Relaxed structures: ZrO2

Films of ZrO2 with (001) faces were cut to different thicknesses. Each has the bulk's composition, and bare surfaces. The in-plane lattice was held at the bulk's, and all atoms relaxed.

The (001) surface of ZrO2 (P42/mnm), 4.8 Å film, relaxed in PBEsol (VASP):
9
Lattice="4.8537 0 0 0 4.8537 0 0 0 16.2332" pbc="T T F"
Zr 0 0 6.623
O 1.406 1.406 6.569
O 3.448 3.448 6.569
O 3.928 0.926 8.117
Zr 2.427 2.427 8.117
O 0.926 3.928 8.117
Zr 0 0 9.61
O 1.406 1.406 9.665
O 3.448 3.448 9.665

The (001) surface of ZrO2 (P42/mnm), 6.5 Å film, relaxed in PBEsol (VASP):
12
Lattice="4.8537 0 0 0 4.8537 0 0 0 17.8498" pbc="T T F"
O 1.382 1.382 6.424
O 3.471 3.471 6.424
Zr 0 0 6.888
Zr 2.427 2.427 7.735
O 3.869 0.985 8.228
O 0.985 3.869 8.228
O 1.442 1.442 9.622
O 3.411 3.411 9.622
Zr 0 0 10.115
Zr 2.427 2.427 10.962
O 3.809 1.044 11.425
O 1.044 3.809 11.425

The (001) surface of ZrO2 (P42/mnm), 8.1 Å film, relaxed in PBEsol (VASP):
15
Lattice="4.8537 0 0 0 4.8537 0 0 0 19.4664" pbc="T T F"
O 1.41 1.41 6.519
O 3.443 3.443 6.519
Zr 0 0 6.681
Zr 2.427 2.427 7.974
O 3.914 0.939 8.115
O 0.939 3.914 8.115
Zr 0 0 9.733
O 1.479 1.479 9.733
O 3.375 3.375 9.733
O 3.914 0.939 11.352
O 0.939 3.914 11.352
Zr 2.427 2.427 11.492
Zr 0 0 12.785
O 1.41 1.41 12.947
O 3.443 3.443 12.947
